Relaxed structures: GaB2P3

In GaB2P3, one Ga atom in 8 (site 1 of 2) was replaced by Mg or Zn. All runs used one cell of 48 atoms, in which the atoms and the lattice relaxed.

GaB2P3 (P3m1), relaxed in r2SCAN:
{"group": "P3m1", "cell": {"a": 3.412, "c": 17.048}, "sites": [["B", "1a", 0, 0, 0.0085], ["B", "1b", "1/3", "2/3", 0.1606], ["B", "1c", "2/3", "1/3", 0.3125], ["B", "1c", "2/3", "1/3", 0.8564], ["Ga", "1a", 0, 0, 0.4876], ["Ga", "1b", "1/3", "2/3", 0.6829], ["P", "1a", 0, 0, 0.1238], ["P", "1a", 0, 0, 0.6226], ["P", "1b", "1/3", "2/3", 0.2759], ["P", "1b", "1/3", "2/3", 0.8199], ["P", "1c", "2/3", "1/3", 0.4277], ["P", "1c", "2/3", "1/3", 0.9718]]}

GaB2P3 (P3m1), relaxed in PBEsol:
{"group": "P3m1", "cell": {"a": 3.385, "c": 17.034}, "sites": [["B", "1a", 0, 0, 0.0085], ["B", "1b", "1/3", "2/3", 0.1597], ["B", "1c", "2/3", "1/3", 0.3109], ["B", "1c", "2/3", "1/3", 0.8573], ["Ga", "1a", 0, 0, 0.4879], ["Ga", "1b", "1/3", "2/3", 0.6849], ["P", "1a", 0, 0, 0.1236], ["P", "1a", 0, 0, 0.6224], ["P", "1b", "1/3", "2/3", 0.2748], ["P", "1b", "1/3", "2/3", 0.8217], ["P", "1c", "2/3", "1/3", 0.4258], ["P", "1c", "2/3", "1/3", 0.9726]]}

GaB2P3 (P3m1), relaxed in r2SCAN+D3(BJ)+SOC:
{"group": "P3m1", "cell": {"a": 3.395, "c": 16.987}, "sites": [["B", "1a", 0, 0, 0.0084], ["B", "1b", "1/3", "2/3", 0.1604], ["B", "1c", "2/3", "1/3", 0.3123], ["B", "1c", "2/3", "1/3", 0.8564], ["Ga", "1a", 0, 0, 0.4877], ["Ga", "1b", "1/3", "2/3", 0.6832], ["P", "1a", 0, 0, 0.1238], ["P", "1a", 0, 0, 0.6225], ["P", "1b", "1/3", "2/3", 0.2758], ["P", "1b", "1/3", "2/3", 0.8201], ["P", "1c", "2/3", "1/3", 0.4275], ["P", "1c", "2/3", "1/3", 0.9719]]}

Mg substituting for Ga (site 1 of 2) in GaB2P3 (P3m1), 1 in 8, relaxed in r2SCAN:
{"group": "P3m1", "cell": {"a": 6.77, "c": 17.264}, "sites": [["B", "1a", 0, 0, 0.0078], ["B", "1b", "1/3", "2/3", 0.3099], ["B", "1b", "1/3", "2/3", 0.8624], ["B", "1c", "2/3", "1/3", 0.16], ["B", "3d", 0.1668, 0.3335, 0.159], ["B", "3d", 0.3342, 0.1671, 0.3097], ["B", "3d", 0.3344, 0.1672, 0.8568], ["B", "3d", 0.5003, 0.0007, 0.0091], ["Ga", "1c", "2/3", "1/3", 0.6814], ["Ga", "3d", 0.1761, 0.3521, 0.6878], ["Ga", "3d", 0.5033, 0.0066, 0.4824], ["Mg", "1a", 0, 0, 0.5096], ["P", "1a", 0, 0, 0.1222], ["P", "1a", 0, 0, 0.6465], ["P", "1b", "1/3", "2/3", 0.4241], ["P", "1b", "1/3", "2/3", 0.9746], ["P", "1c", "2/3", "1/3", 0.2737], ["P", "1c", "2/3", "1/3", 0.8191], ["P", "3d", 0.1666, 0.3333, 0.273], ["P", "3d", 0.1701, 0.3402, 0.8232], ["P", "3d", 0.3153, 0.1576, 0.4227], ["P", "3d", 0.3341, 0.1671, 0.9716], ["P", "3d", 0.5002, 0.0003, 0.618], ["P", "3d", 0.5006, 0.0011, 0.1229]]}

Mg substituting for Ga (site 1 of 2) in GaB2P3 (P3m1), 1 in 8, relaxed in PBEsol:
{"group": "P3m1", "cell": {"a": 6.696, "c": 17.297}, "sites": [["B", "1a", 0, 0, 0.0077], ["B", "1b", "1/3", "2/3", 0.3079], ["B", "1b", "1/3", "2/3", 0.865], ["B", "1c", "2/3", "1/3", 0.1604], ["B", "3d", 0.1667, 0.3334, 0.1581], ["B", "3d", 0.3323, 0.1661, 0.3083], ["B", "3d", 0.3346, 0.1673, 0.8574], ["B", "3d", 0.5007, 0.0014, 0.0095], ["Ga", "1c", "2/3", "1/3", 0.6823], ["Ga", "3d", 0.1817, 0.3633, 0.6897], ["Ga", "3d", 0.5054, 0.0108, 0.4801], ["Mg", "1a", 0, 0, 0.5178], ["P", "1a", 0, 0, 0.1216], ["P", "1a", 0, 0, 0.6547], ["P", "1b", "1/3", "2/3", 0.4214], ["P", "1b", "1/3", "2/3", 0.9764], ["P", "1c", "2/3", "1/3", 0.274], ["P", "1c", "2/3", "1/3", 0.8198], ["P", "3d", 0.1666, 0.3332, 0.2715], ["P", "3d", 0.171, 0.342, 0.8253], ["P", "3d", 0.2998, 0.1499, 0.4208], ["P", "3d", 0.3344, 0.1672, 0.9719], ["P", "3d", 0.5009, 0.0018, 0.1228], ["P", "3d", 0.5012, 0.0023, 0.6148]]}

Mg substituting for Ga (site 1 of 2) in GaB2P3 (P3m1), 1 in 8, relaxed in r2SCAN+D3(BJ)+SOC:
{"group": "P3m1", "cell": {"a": 6.734, "c": 17.204}, "sites": [["B", "1a", 0, 0, 0.0077], ["B", "1b", "1/3", "2/3", 0.3096], ["B", "1b", "1/3", "2/3", 0.8627], ["B", "1c", "2/3", "1/3", 0.16], ["B", "3d", 0.1667, 0.3335, 0.1589], ["B", "3d", 0.3339, 0.1669, 0.3096], ["B", "3d", 0.3345, 0.1672, 0.8567], ["B", "3d", 0.5004, 0.0008, 0.0091], ["Ga", "1c", "2/3", "1/3", 0.6815], ["Ga", "3d", 0.177, 0.354, 0.688], ["Ga", "3d", 0.5035, 0.007, 0.4823], ["Mg", "1a", 0, 0, 0.511], ["P", "1a", 0, 0, 0.1221], ["P", "1a", 0, 0, 0.6478], ["P", "1b", "1/3", "2/3", 0.4238], ["P", "1b", "1/3", "2/3", 0.9749], ["P", "1c", "2/3", "1/3", 0.2738], ["P", "1c", "2/3", "1/3", 0.819], ["P", "3d", 0.1666, 0.3332, 0.2729], ["P", "3d", 0.1703, 0.3406, 0.8234], ["P", "3d", 0.3132, 0.1566, 0.4226], ["P", "3d", 0.3342, 0.1671, 0.9715], ["P", "3d", 0.5003, 0.0006, 0.6175], ["P", "3d", 0.5006, 0.0013, 0.1229]]}

Zn substituting for Ga (site 1 of 2) in GaB2P3 (P3m1), 1 in 8, relaxed in r2SCAN:
{"group": "P3m1", "cell": {"a": 6.787, "c": 17.119}, "sites": [["B", "1a", 0, 0, 0.0084], ["B", "1b", "1/3", "2/3", 0.3118], ["B", "1b", "1/3", "2/3", 0.8578], ["B", "1c", "2/3", "1/3", 0.1606], ["B", "3d", 0.1667, 0.3335, 0.1603], ["B", "3d", 0.3336, 0.1668, 0.8567], ["B", "3d", 0.3337, 0.1668, 0.3122], ["B", "3d", 0.5001, 0.0001, 0.0087], ["Ga", "1c", "2/3", "1/3", 0.6826], ["Ga", "3d", 0.1672, 0.3344, 0.6843], ["Ga", "3d", 0.5019, 0.0037, 0.4862], ["P", "1a", 0, 0, 0.1235], ["P", "1a", 0, 0, 0.6252], ["P", "1b", "1/3", "2/3", 0.4266], ["P", "1b", "1/3", "2/3", 0.9724], ["P", "1c", "2/3", "1/3", 0.2755], ["P", "1c", "2/3", "1/3", 0.8198], ["P", "3d", 0.0008, 0.5004, 0.6213], ["P", "3d", 0.1666, 0.3332, 0.2752], ["P", "3d", 0.1674, 0.3348, 0.8207], ["P", "3d", 0.3241, 0.162, 0.4263], ["P", "3d", 0.3336, 0.1668, 0.9718], ["P", "3d", 0.5001, 0.0003, 0.1236], ["Zn", "1a", 0, 0, 0.4942]]}

Zn substituting for Ga (site 1 of 2) in GaB2P3 (P3m1), 1 in 8, relaxed in PBEsol:
{"group": "P3m1", "cell": {"a": 6.744, "c": 17.094}, "sites": [["B", "1a", 0, 0, 0.0084], ["B", "1b", "1/3", "2/3", 0.3107], ["B", "1b", "1/3", "2/3", 0.8587], ["B", "1c", "2/3", "1/3", 0.1604], ["B", "3d", 0.1667, 0.3335, 0.1597], ["B", "3d", 0.3332, 0.1666, 0.3112], ["B", "3d", 0.3336, 0.1668, 0.8572], ["B", "3d", 0.5001, 0.0003, 0.0088], ["Ga", "1c", "2/3", "1/3", 0.6836], ["Ga", "3d", 0.168, 0.336, 0.6856], ["Ga", "3d", 0.5024, 0.0047, 0.4857], ["P", "1a", 0, 0, 0.1233], ["P", "1a", 0, 0, 0.6262], ["P", "1b", "1/3", "2/3", 0.4252], ["P", "1b", "1/3", "2/3", 0.9731], ["P", "1c", "2/3", "1/3", 0.2753], ["P", "1c", "2/3", "1/3", 0.8208], ["P", "3d", 0.0007, 0.5003, 0.6206], ["P", "3d", 0.1666, 0.3332, 0.2745], ["P", "3d", 0.1676, 0.3352, 0.822], ["P", "3d", 0.3209, 0.1605, 0.4251], ["P", "3d", 0.3336, 0.1668, 0.9723], ["P", "3d", 0.5002, 0.0004, 0.1236], ["Zn", "1a", 0, 0, 0.4958]]}

Zn substituting for Ga (site 1 of 2) in GaB2P3 (P3m1), 1 in 8, relaxed in r2SCAN+D3(BJ)+SOC:
{"group": "P3m1", "cell": {"a": 6.754, "c": 17.058}, "sites": [["B", "1a", 0, 0, 0.0084], ["B", "1b", "1/3", "2/3", 0.3116], ["B", "1b", "1/3", "2/3", 0.8579], ["B", "1c", "2/3", "1/3", 0.1605], ["B", "3d", 0.1667, 0.3335, 0.1602], ["B", "3d", 0.3336, 0.1668, 0.8567], ["B", "3d", 0.3336, 0.1668, 0.312], ["B", "3d", 0.5001, 0.0002, 0.0087], ["Ga", "1c", "2/3", "1/3", 0.683], ["Ga", "3d", 0.1673, 0.3346, 0.6846], ["Ga", "3d", 0.5019, 0.0038, 0.4863], ["P", "1a", 0, 0, 0.1234], ["P", "1a", 0, 0, 0.6253], ["P", "1b", "1/3", "2/3", 0.4264], ["P", "1b", "1/3", "2/3", 0.9725], ["P", "1c", "2/3", "1/3", 0.2755], ["P", "1c", "2/3", "1/3", 0.8199], ["P", "3d", 0.0008, 0.5004, 0.6212], ["P", "3d", 0.1666, 0.3332, 0.2751], ["P", "3d", 0.1674, 0.3349, 0.8209], ["P", "3d", 0.3237, 0.1619, 0.4261], ["P", "3d", 0.3336, 0.1668, 0.9718], ["P", "3d", 0.5002, 0.0003, 0.1236], ["Zn", "1a", 0, 0, 0.4945]]}
